Relaxed structures: Ni2Si

Films of Ni2Si with (010) faces were cut to different thicknesses. Each has the bulk's composition, and bare surfaces. The in-plane lattice was held at the bulk's, and all atoms relaxed.

Ni2Si (Pmmn), relaxed in r2SCAN+rVV10:
{"group": "Pmmn", "origin": 2, "cell": {"a": 2.684, "b": 3.746, "c": 6.378}, "sites": [["Ni", "2a", 0.25, 0.25, 0.8908], ["Ni", "2b", 0.25, 0.75, 0.4489], ["Si", "2a", 0.25, 0.25, 0.2439]]}

The (010) surface of Ni2Si (Pmmn), 3.8 Å film, relaxed in r2SCAN:
6
Lattice="6.3779 0 0 0 2.7052 0 0 0 14.8751" pbc="T T F"
Ni 3.473 1.353 6.364
Si 1.623 0 6.589
Ni 5.636 0 6.664
Ni 0.742 1.353 8.211
Si 4.755 1.353 8.287
Ni 2.905 0 8.511

The (010) surface of Ni2Si (Pmmn), 3.8 Å film, relaxed in PBEsol:
6
Lattice="6.3951 0 0 0 2.6867 0 0 0 14.8751" pbc="T T F"
Ni 3.499 1.343 6.362
Si 1.634 0 6.581
Ni 5.658 0 6.662
Ni 0.738 1.343 8.213
Si 4.761 1.343 8.294
Ni 2.896 0 8.513

The (010) surface of Ni2Si (Pmmn), 3.8 Å film, relaxed in r2SCAN+rVV10:
6
Lattice="6.3761 0 0 0 2.6857 0 0 0 14.8751" pbc="T T F"
Ni 3.48 1.343 6.368
Si 1.62 0 6.577
Ni 5.634 0 6.661
Ni 0.742 1.343 8.214
Si 4.756 1.343 8.298
Ni 2.896 0 8.507

The (010) surface of Ni2Si (Pmmn), 5.6 Å film, relaxed in r2SCAN:
9
Lattice="6.3779 0 0 0 2.7052 0 0 0 16.7502" pbc="T T F"
Ni 3.469 1.353 6.375
Si 1.58 0 6.535
Ni 5.644 0 6.731
Ni 2.948 0 8.375
Ni 0.764 1.353 8.375
Si 4.798 1.353 8.375
Ni 5.644 0 10.019
Si 1.58 0 10.215
Ni 3.469 1.353 10.376

The (010) surface of Ni2Si (Pmmn), 5.6 Å film, relaxed in PBEsol:
9
Lattice="6.3951 0 0 0 2.6867 0 0 0 16.7502" pbc="T T F"
Ni 3.492 1.343 6.377
Si 1.584 0 6.53
Ni 5.663 0 6.723
Ni 2.936 0 8.375
Ni 0.757 1.343 8.375
Si 4.805 1.343 8.375
Ni 5.663 0 10.027
Si 1.584 0 10.221
Ni 3.492 1.343 10.373

The (010) surface of Ni2Si (Pmmn), 5.6 Å film, relaxed in r2SCAN+rVV10:
9
Lattice="6.3761 0 0 0 2.6857 0 0 0 16.7502" pbc="T T F"
Ni 3.476 1.343 6.375
Si 1.578 0 6.53
Ni 5.643 0 6.724
Ni 2.938 0 8.375
Ni 0.759 1.343 8.375
Si 4.795 1.343 8.375
Ni 5.643 0 10.026
Si 1.578 0 10.22
Ni 3.476 1.343 10.375

The (010) surface of Ni2Si (Pmmn), 7.5 Å film, relaxed in r2SCAN:
12
Lattice="6.3779 0 0 0 2.7052 0 0 0 18.6253" pbc="T T F"
Ni 3.409 1.353 6.361
Si 1.521 0 6.524
Ni 5.597 0 6.734
Ni 2.898 0 8.35
Ni 0.716 1.353 8.431
Si 4.784 1.353 8.38
Si 1.594 0 10.245
Ni 5.661 0 10.195
Ni 3.48 1.353 10.275
Ni 0.781 1.353 11.892
Si 4.857 1.353 12.101
Ni 2.968 0 12.265

The (010) surface of Ni2Si (Pmmn), 7.5 Å film, relaxed in PBEsol:
12
Lattice="6.3951 0 0 0 2.6867 0 0 0 18.6253" pbc="T T F"
Ni 3.446 1.343 6.361
Si 1.537 0 6.523
Ni 5.63 0 6.724
Ni 2.893 0 8.354
Ni 0.716 1.343 8.433
Si 4.798 1.343 8.373
Ni 5.679 0 10.193
Si 1.597 0 10.252
Ni 3.502 1.343 10.272
Ni 0.765 1.343 11.902
Si 4.858 1.343 12.103
Ni 2.949 0 12.264

The (010) surface of Ni2Si (Pmmn), 7.5 Å film, relaxed in r2SCAN+rVV10:
12
Lattice="6.3761 0 0 0 2.6857 0 0 0 18.6253" pbc="T T F"
Ni 3.424 1.343 6.36
Si 1.525 0 6.521
Ni 5.603 0 6.728
Ni 2.893 0 8.35
Ni 0.716 1.343 8.432
Si 4.785 1.343 8.38
Si 1.591 0 10.245
Ni 5.66 0 10.193
Ni 3.484 1.343 10.275
Ni 0.774 1.343 11.897
Si 4.851 1.343 12.104
Ni 2.952 0 12.265

The (010) surface of Ni2Si (Pmmn), 9.4 Å film, relaxed in r2SCAN:
15
Lattice="6.3779 0 0 0 2.7052 0 0 0 20.5004" pbc="T T F"
Ni 3.438 1.353 6.355
Si 1.548 0 6.53
Ni 5.628 0 6.728
Ni 2.928 0 8.343
Ni 0.743 1.353 8.446
Si 4.821 1.353 8.372
Si 1.6 0 10.25
Ni 5.696 0 10.25
Ni 3.522 1.353 10.25
Ni 0.743 1.353 12.054
Si 4.821 1.353 12.128
Ni 2.928 0 12.157
Ni 5.628 0 13.773
Si 1.548 0 13.971
Ni 3.438 1.353 14.145

The (010) surface of Ni2Si (Pmmn), 9.4 Å film, relaxed in PBEsol:
15
Lattice="6.3951 0 0 0 2.6867 0 0 0 20.5004" pbc="T T F"
Ni 3.467 1.343 6.356
Si 1.557 0 6.526
Ni 5.651 0 6.718
Ni 2.916 0 8.347
Ni 0.736 1.343 8.444
Si 4.828 1.343 8.368
Si 1.6 0 10.25
Ni 5.711 0 10.25
Ni 3.543 1.343 10.25
Ni 0.736 1.343 12.056
Si 4.828 1.343 12.133
Ni 2.916 0 12.154
Ni 5.651 0 13.782
Si 1.557 0 13.974
Ni 3.467 1.343 14.145

The (010) surface of Ni2Si (Pmmn), 9.4 Å film, relaxed in r2SCAN+rVV10:
15
Lattice="6.3761 0 0 0 2.6857 0 0 0 20.5004" pbc="T T F"
Ni 3.448 1.343 6.356
Si 1.548 0 6.525
Ni 5.629 0 6.725
Ni 2.919 0 8.343
Ni 0.739 1.343 8.447
Si 4.818 1.343 8.375
Si 1.597 0 10.25
Ni 5.694 0 10.25
Ni 3.523 1.343 10.25
Ni 0.739 1.343 12.053
Si 4.818 1.343 12.126
Ni 2.919 0 12.157
Ni 5.629 0 13.776
Si 1.548 0 13.975
Ni 3.448 1.343 14.145
